Relaxed structures: LuOBr

Sheets with different numbers of (0001) layers were taken from layered LuOBr, stacked as in the bulk. Indices refer to the conventional cell of the ordered crystal (R-3m). Each sheet stands free in vacuum, and its atoms and in-plane lattice relaxed.

LuOBr (R-3m), relaxed in HSE06+D3 (VASP):
{"group": "R-3m", "cell": {"a": 3.751, "c": 29.899}, "sites": [["Br", "6c", 0, 0, 0.3899], ["Lu", "6c", 0, 0, 0.2134], ["O", "6c", 0, 0, 0.1385]]}

LuOBr (R-3m), relaxed in rVV10 (our DFT code):
{"group": "R-3m", "cell": {"a": 3.775, "c": 29.519}, "sites": [["Br", "6c", 0, 0, 0.387], ["Lu", "6c", 0, 0, 0.2145], ["O", "6c", 0, 0, 0.1378]]}

LuOBr (R-3m), relaxed in r2SCAN+D3(BJ) (our DFT code):
{"group": "R-3m", "cell": {"a": 3.73, "c": 29.45}, "sites": [["Br", "6c", 0, 0, 0.3885], ["Lu", "6c", 0, 0, 0.2138], ["O", "6c", 0, 0, 0.1383]]}

LuOBr (R-3m), relaxed in r2SCAN+D4 (VASP):
{"group": "R-3m", "cell": {"a": 3.742, "c": 29.654}, "sites": [["Br", "6c", 0, 0, 0.389], ["Lu", "6c", 0, 0, 0.2138], ["O", "6c", 0, 0, 0.1384]]}

A sheet of LuOBr (R-3m), 1 layer, relaxed in HSE06+D3 (VASP):
6
Lattice="3.7519 0 0 -1.8759 3.2492 0 0 0 19.6732" pbc="T T F"
Br 1.876 1.083 6.537
Lu 0 2.166 8.439
O 0 0 8.996
O 0 2.166 10.678
Lu 0 0 11.234
Br 1.876 1.083 13.137

A sheet of LuOBr (R-3m), 1 layer, relaxed in rVV10 (our DFT code):
6
Lattice="3.7743 0 0 -1.8871 3.2686 0 0 0 19.6732" pbc="T T F"
Br 1.887 1.09 6.497
Lu 0 2.179 8.424
O 0 0 8.985
O 0 2.179 10.688
Lu 0 0 11.249
Br 1.887 1.09 13.177

A sheet of LuOBr (R-3m), 1 layer, relaxed in r2SCAN+D3(BJ) (our DFT code):
6
Lattice="3.7307 0 0 -1.8653 3.2309 0 0 0 19.6732" pbc="T T F"
Br 1.865 1.077 6.549
Lu 0 2.154 8.447
O 0 0 9
O 0 2.154 10.673
Lu 0 0 11.227
Br 1.865 1.077 13.125

A sheet of LuOBr (R-3m), 1 layer, relaxed in r2SCAN+D4 (VASP):
6
Lattice="3.7409 0 0 -1.8705 3.2397 0 0 0 19.6732" pbc="T T F"
Br 1.87 1.08 6.536
Lu 0 2.16 8.435
O 0 0 8.996
O 0 2.16 10.677
Lu 0 0 11.239
Br 1.87 1.08 13.138

A sheet of LuOBr (R-3m), 1 layer, relaxed in optB88-vdW (CP2K):
6
Lattice="3.7528 0 0 -1.8764 3.25 0 0 0 19.6732" pbc="T T F"
Br 1.876 1.083 6.531
Lu 0 2.167 8.44
O 0 0 8.993
O 0 2.167 10.681
Lu 0 0 11.233
Br 1.876 1.083 13.142

A sheet of LuOBr (R-3m), 2 layers, relaxed in HSE06+D3 (VASP):
12
Lattice="3.7517 0 0 -1.8759 3.2491 0 0 0 29.5125" pbc="T T F"
Br 1.876 1.083 6.449
Lu 0 2.166 8.352
O 0 0 8.908
O 0 2.166 10.589
Lu 0 0 11.145
Br 1.876 1.083 13.043
Br 0 0 16.469
Lu 1.876 1.083 18.367
O 0 2.166 18.923
O 1.876 1.083 20.605
Lu 0 2.166 21.161
Br 0 0 23.063

A sheet of LuOBr (R-3m), 2 layers, relaxed in rVV10 (our DFT code):
12
Lattice="3.7743 0 0 -1.8872 3.2687 0 0 0 29.5125" pbc="T T F"
Br 1.887 1.09 6.501
Lu 0 2.179 8.427
O 0 0 8.988
O 0 2.179 10.69
Lu 0 0 11.251
Br 1.887 1.09 13.175
Br 0 0 16.337
Lu 1.887 1.09 18.262
O 0 2.179 18.822
O 1.887 1.09 20.524
Lu 0 2.179 21.085
Br 0 0 23.012

A sheet of LuOBr (R-3m), 2 layers, relaxed in r2SCAN+D3(BJ) (our DFT code):
12
Lattice="3.73 0 0 -1.865 3.2303 0 0 0 29.5125" pbc="T T F"
Br 1.865 1.077 6.556
Lu 0 2.154 8.455
O 0 0 9.008
O 0 2.154 10.681
Lu 0 0 11.234
Br 1.865 1.077 13.129
Br 0 0 16.384
Lu 1.865 1.077 18.279
O 0 2.154 18.832
O 1.865 1.077 20.505
Lu 0 2.154 21.058
Br 0 0 22.956

A sheet of LuOBr (R-3m), 2 layers, relaxed in r2SCAN+D4 (VASP):
12
Lattice="3.7475 0 0 -1.8738 3.2455 0 0 0 29.5125" pbc="T T F"
Br 1.874 1.082 6.591
Lu 0 2.164 8.487
O 0 0 9.039
O 0 2.164 10.717
Lu 0 0 11.268
Br 1.874 1.082 13.157
Br 0 0 16.355
Lu 1.874 1.082 18.244
O 0 2.164 18.795
O 1.874 1.082 20.473
Lu 0 2.164 21.025
Br 0 0 22.922

A sheet of LuOBr (R-3m), 2 layers, relaxed in optB88-vdW (CP2K):
12
Lattice="3.753 0 0 -1.8765 3.2502 0 0 0 29.5125" pbc="T T F"
Br 1.877 1.083 6.576
Lu 0 2.167 8.484
O 0 0 9.041
O 0 2.167 10.729
Lu 0 0 11.284
Br 1.877 1.083 13.186
Br 0 0 16.326
Lu 1.877 1.083 18.229
O 0 2.167 18.783
O 1.877 1.083 20.471
Lu 0 2.167 21.028
Br 0 0 22.937
